Relaxed structures: BaSrNiAsO6

One point defect at a time was put into BaSrNiAsO6: Ba vacancy; O interstitial. The perfect cell has 40 atoms. Its lattice was held, and the atoms relaxed.

A neutral Ba vacancy in BaSrNiAsO6 (F-43m), 40-atom cell, relaxed in PBEsol (Quantum ESPRESSO):
{"group": "P-43m", "cell": {"a": 7.737}, "sites": [["As", "4e", 0.244, 0.244, 0.244], ["Ba", "3c", 0, 0.5, 0.5], ["Ni", "4e", 0.2423, 0.2423, 0.7577], ["O", "12i", 0.0034, 0.2546, 0.2546], ["O", "12i", 0.2497, 0.2497, 0.4942], ["Sr", "1b", 0.5, 0.5, 0.5], ["Sr", "3d", 0, 0, 0.5]]}
